Orthorhombic Hf3Co2V2Si5 from first principles

Hf3Co2V2Si5 was derived from Hf3Co2Ni2Si5 (Pmm2; itself made from CoSi2 by substitution) by replacing Ni by Pt, then replacing Pt by V.

Method
r2SCAN: meta-GGA DFT (VASP), gave the structure
PBEsol: plane-wave DFT (VASP), relaxed for itself
SevenNet-0: machine-learned potential, relaxed for itself

Computing times, on virtual CPUs of a shared Intel Xeon server
Method | k-points | One run
r2SCAN (VASP) | 8×4×6 | 6.7 min on 16 CPUs
PBEsol (VASP) | 8×4×6 | 5.5 min on 8 CPUs
SevenNet-0 | n/a | under 1 s on 1 CPU
One run is the wall time to compute the 12-atom cell from scratch, at fixed geometry with those k-points, plus any analysis of its bands, orbitals and charges, which differs between methods.

A machine-learned potential finds that this structure, once disturbed, distorts and gains at least 122 meV per atom. r2SCAN tends to overstate a metal's moments. The density of states is a broadened average over interpolated bands, and can be 20% or more from the value at the Fermi level itself. The spins were started parallel, and another order may lie lower.

Structure
data_Hf3Co2V2Si5
_symmetry_space_group_name_H-M 'Pmm2'
_symmetry_Int_Tables_number 25
_cell_length_a 4.052
_cell_length_b 8.036
_cell_length_c 6.074
_cell_angle_alpha 90
_cell_angle_beta 90
_cell_angle_gamma 90
loop_
_atom_site_label
_atom_site_fract_x
_atom_site_fract_y
_atom_site_fract_z
Si1 0 0.2354 0.2394
Si2 0.5 0.5 0.7963
Si3 0.5 0 0.7673
Si4 0.5 0.5 0.1769
Co1 0 0 0.0001
Co2 0 0.5 0.0393
V1 0.5 0.3075 0.4775
Hf1 0 0.249 0.765
Hf2 0.5 0 0.2562

Stability
At 0 K, SevenNet-0 finds it unstable, with imaginary vibration at the zone centre (down to 101i cm⁻¹).

Properties
Formation energy (eV/atom): r2SCAN gives −0.279, PBEsol gives −0.305, SevenNet-0 gives −0.281
Spin moment per atom (μB): r2SCAN gives 0.39, PBEsol gives 0.03
Volume per atom (Å³): r2SCAN gives 16.48, PBEsol gives 16.02, SevenNet-0 gives 16.50
Density of states within 0.4 eV of E_F (states/eV per atom): r2SCAN gives 0.41, PBEsol gives 0.77

It has no band gap in r2SCAN, and the states at the Fermi level are mainly V d, Co d and Hf d.